Orthorhombic SrCoSn from first principles

The starting structure is that of SrPtSn (Pnma), with Pt replaced by Co.

VASP relaxed the atoms and the lattice in PBE, with PBE PAW potentials (Co, Sr_sv, Sn_d), a 520 eV cutoff, Gaussian smearing of 0.1 eV and 3×6×4 k-points along the computed cell's own vectors. The spins are collinear and spin–orbit coupling is left out, so no moment has an orbital part. An atom's moment is the part within a sphere round it, so the atoms' moments needn't add up to the cell's. In a test, a search of spin orders like the one below ended with antiparallel spins for three in four known antiferromagnets, and with parallel ones for seven in eight ferromagnets.

Computing times, on virtual CPUs of a shared server
Method | k-points | Work | Runs | Total CPU time
PBE (VASP) | 3×6×4 | 1 cell of 12 atoms, relaxed | 11 | 7 h
A total includes any relaxation, mostly from another method's geometry, and further runs for band edges, spin states, other properties or references, whose cells and meshes can differ.

The PBE formation energy is against the pure elements, each relaxed by the same method, and has no fitted corrections. In a test on known compounds, such values lay typically 0.05 eV per atom from measured enthalpies, and over 0.18 in one case of ten. It doesn't show whether the crystal is stable against other compounds.

The crystal is orthorhombic, Pnma (No. 62), with a = 7.957 Å, b = 4.800 Å, c = 7.249 Å. These and the sites are of the conventional cell, and the computed one has 12 atoms.

Element | Site | Position | Spin moment in PBE (μB)
Co | 4c | 0.1423, 3/4, 0.0716 | 0.38
Sr | 4c | 0.0270, 1/4, 0.3193 | 0.00
Sn | 4c | 0.1844, 1/4, 0.8889 | −0.01

Property | Method and value
Net spin moment of the 12-atom cell | PBE gives 1.42 μB
Formation energy | PBE gives −0.168 eV/atom
Volume | PBE gives 23.07 Å³ per atom

In PBE the state given has parallel spins, and no gap or one of under 0.1 eV. Its spins started with sizes of 2.5 μB on Co. The crystal was first relaxed from a start with parallel spins, and two other patterns of signs were then tried at that geometry. The first state is the one given. The nearest other had antiparallel spins that cancel, and lay within 1 meV per atom of Co of it, above or below. So small a difference leaves the true order open. The relaxation kept the symmetry of the atoms and their starting spins. Any distortions of under 0.02 Å were then averaged out.